Relaxed structures: TiO

In TiO, one Ti atom in 18 (3-fold site) was replaced by Rh, Er or Lu. All runs used one cell of 36 atoms, in which the atoms and the lattice relaxed.

Rh substituting for Ti (3-fold site) in TiO (P-62m), 1 in 18, relaxed in r2SCAN:
{"group": "R3m", "cell": {"a": 8.626, "c": 17.28}, "sites": [["O", "9b", 0.1973, 0.3945, 0.6629], ["O", "9b", 0.2012, 0.4025, 0.8352], ["O", "9b", 0.2015, 0.403, 0.1631], ["O", "9b", 0.2015, 0.4031, 0.9989], ["O", "9b", 0.2017, 0.4033, 0.3338], ["O", "9b", 0.2029, 0.4057, 0.4987], ["Rh", "3a", 0, 0, 0.0416], ["Ti", "3a", 0, 0, 0.174], ["Ti", "3a", 0, 0, 0.3337], ["Ti", "3a", 0, 0, 0.4976], ["Ti", "3a", 0, 0, 0.6662], ["Ti", "3a", 0, 0, 0.8299], ["Ti", "18c", 0.0034, 0.3343, 0.2488], ["Ti", "18c", 0.0034, 0.3336, 0.7478]]}

Rh substituting for Ti (3-fold site) in TiO (P-62m), 1 in 18, relaxed in PBEsol:
{"group": "R3m", "cell": {"a": 8.581, "c": 17.133}, "sites": [["O", "9b", 0.1975, 0.395, 0.6628], ["O", "9b", 0.2011, 0.4023, 0.8352], ["O", "9b", 0.2013, 0.4027, 0.9988], ["O", "9b", 0.2013, 0.4027, 0.1633], ["O", "9b", 0.2014, 0.4029, 0.3338], ["O", "9b", 0.2026, 0.4051, 0.4987], ["Rh", "3a", 0, 0, 0.0406], ["Ti", "3a", 0, 0, 0.174], ["Ti", "3a", 0, 0, 0.3338], ["Ti", "3a", 0, 0, 0.4975], ["Ti", "3a", 0, 0, 0.6664], ["Ti", "3a", 0, 0, 0.8302], ["Ti", "18c", 0.0033, 0.3339, 0.7479], ["Ti", "18c", 0.0037, 0.3346, 0.2488]]}

Rh substituting for Ti (3-fold site) in TiO (P-62m), 1 in 18, relaxed in r2SCAN+SOC:
{"group": "R3m", "cell": {"a": 8.626, "c": 17.279}, "sites": [["O", "9b", 0.1973, 0.3945, 0.6629], ["O", "9b", 0.2012, 0.4025, 0.8351], ["O", "9b", 0.2015, 0.403, 0.1631], ["O", "9b", 0.2015, 0.4031, 0.9989], ["O", "9b", 0.2017, 0.4033, 0.3338], ["O", "9b", 0.2028, 0.4057, 0.4988], ["Rh", "3a", 0, 0, 0.0414], ["Ti", "3a", 0, 0, 0.174], ["Ti", "3a", 0, 0, 0.3336], ["Ti", "3a", 0, 0, 0.4976], ["Ti", "3a", 0, 0, 0.6662], ["Ti", "3a", 0, 0, 0.8301], ["Ti", "18c", 0.0033, 0.3335, 0.7478], ["Ti", "18c", 0.0034, 0.3343, 0.2488]]}

Rh substituting for Ti (3-fold site) in TiO (P-62m), 1 in 18, relaxed in HSE06:
{"group": "R3m", "cell": {"a": 8.57, "c": 17.224}, "sites": [["O", "9b", 0.1978, 0.3955, 0.6633], ["O", "9b", 0.2014, 0.4029, 0.163], ["O", "9b", 0.2015, 0.4029, 0.8351], ["O", "9b", 0.2016, 0.4032, 0.999], ["O", "9b", 0.2018, 0.4037, 0.3338], ["O", "9b", 0.203, 0.406, 0.4982], ["Rh", "3a", 0, 0, 0.0418], ["Ti", "3a", 0, 0, 0.1746], ["Ti", "3a", 0, 0, 0.3337], ["Ti", "3a", 0, 0, 0.498], ["Ti", "3a", 0, 0, 0.6657], ["Ti", "3a", 0, 0, 0.8304], ["Ti", "18c", 0.0003, 0.337, 0.4144], ["Ti", "18c", 0.0023, 0.3336, 0.2488]]}

Lu substituting for Ti (3-fold site) in TiO (P-62m), 1 in 18, relaxed in r2SCAN:
{"group": "R3m", "cell": {"a": 8.671, "c": 17.273}, "sites": [["Lu", "3a", 0, 0, 0], ["O", "9b", 0.1939, 0.3877, 0.6667], ["O", "9b", 0.2014, 0.4028, 0.0001], ["O", "9b", 0.2018, 0.4037, 0.3332], ["O", "9b", 0.202, 0.4039, 0.5], ["O", "9b", 0.2022, 0.4045, 0.8338], ["O", "9b", 0.2026, 0.4052, 0.1662], ["Ti", "3a", 0, 0, 0.1691], ["Ti", "3a", 0, 0, 0.3334], ["Ti", "3a", 0, 0, 0.5], ["Ti", "3a", 0, 0, 0.6667], ["Ti", "3a", 0, 0, 0.831], ["Ti", "18c", 0.002, 0.3335, 0.2496], ["Ti", "18c", 0.0021, 0.3335, 0.417]]}

Lu substituting for Ti (3-fold site) in TiO (P-62m), 1 in 18, relaxed in PBEsol:
{"group": "R3m", "cell": {"a": 8.631, "c": 17.096}, "sites": [["Lu", "3a", 0, 0, 0], ["O", "9b", 0.1936, 0.3872, 0.6667], ["O", "9b", 0.2012, 0.4024, 0], ["O", "9b", 0.2016, 0.4033, 0.3332], ["O", "9b", 0.2018, 0.4037, 0.5002], ["O", "9b", 0.202, 0.4041, 0.8337], ["O", "9b", 0.2024, 0.4047, 0.1662], ["Ti", "3a", 0, 0, 0.169], ["Ti", "3a", 0, 0, 0.3334], ["Ti", "3a", 0, 0, 0.4999], ["Ti", "3a", 0, 0, 0.6667], ["Ti", "3a", 0, 0, 0.8311], ["Ti", "18c", 0.0021, 0.3336, 0.2496], ["Ti", "18c", 0.0022, 0.3337, 0.4171]]}

Lu substituting for Ti (3-fold site) in TiO (P-62m), 1 in 18, relaxed in r2SCAN+SOC:
{"group": "R3m", "cell": {"a": 8.671, "c": 17.269}, "sites": [["Lu", "3a", 0, 0, 0], ["O", "9b", 0.194, 0.3879, 0.6667], ["O", "9b", 0.2014, 0.4029, 0.0001], ["O", "9b", 0.2018, 0.4037, 0.3332], ["O", "9b", 0.202, 0.4039, 0.5], ["O", "9b", 0.2022, 0.4044, 0.8338], ["O", "9b", 0.2026, 0.4052, 0.1662], ["Ti", "3a", 0, 0, 0.169], ["Ti", "3a", 0, 0, 0.3334], ["Ti", "3a", 0, 0, 0.5], ["Ti", "3a", 0, 0, 0.6667], ["Ti", "3a", 0, 0, 0.831], ["Ti", "18c", 0.002, 0.3335, 0.2496], ["Ti", "18c", 0.0021, 0.3335, 0.417]]}

Lu substituting for Ti (3-fold site) in TiO (P-62m), 1 in 18, relaxed in HSE06:
{"group": "R3m", "cell": {"a": 8.625, "c": 17.206}, "sites": [["Lu", "3a", 0, 0, 0], ["O", "9b", 0.1934, 0.3867, 0.6667], ["O", "9b", 0.2016, 0.4031, 0.0001], ["O", "9b", 0.2019, 0.4039, 0.3332], ["O", "9b", 0.2021, 0.4042, 0.4999], ["O", "9b", 0.2024, 0.4047, 0.8339], ["O", "9b", 0.2027, 0.4054, 0.1662], ["Ti", "3a", 0, 0, 0.1694], ["Ti", "3a", 0, 0, 0.3334], ["Ti", "3a", 0, 0, 0.5001], ["Ti", "3a", 0, 0, 0.6666], ["Ti", "3a", 0, 0, 0.8306], ["Ti", "18c", 0.0021, 0.3335, 0.2496], ["Ti", "18c", 0.0022, 0.3335, 0.417]]}

Lu substituting for Ti (3-fold site) in TiO (P-62m), 1 in 18, relaxed in HISS:
{"group": "R3m", "cell": {"a": 8.596, "c": 17.174}, "sites": [["Lu", "3a", 0, 0, 0], ["O", "9b", 0.1933, 0.3867, 0.6667], ["O", "9b", 0.2017, 0.4034, 0.0001], ["O", "9b", 0.202, 0.404, 0.3332], ["O", "9b", 0.2022, 0.4044, 0.4999], ["O", "9b", 0.2025, 0.405, 0.834], ["O", "9b", 0.2028, 0.4056, 0.1661], ["Ti", "3a", 0, 0, 0.1696], ["Ti", "3a", 0, 0, 0.3334], ["Ti", "3a", 0, 0, 0.5002], ["Ti", "3a", 0, 0, 0.6666], ["Ti", "3a", 0, 0, 0.8303], ["Ti", "18c", 0, 0.3354, 0.9163], ["Ti", "18c", 0, 0.3355, 0.0837]]}
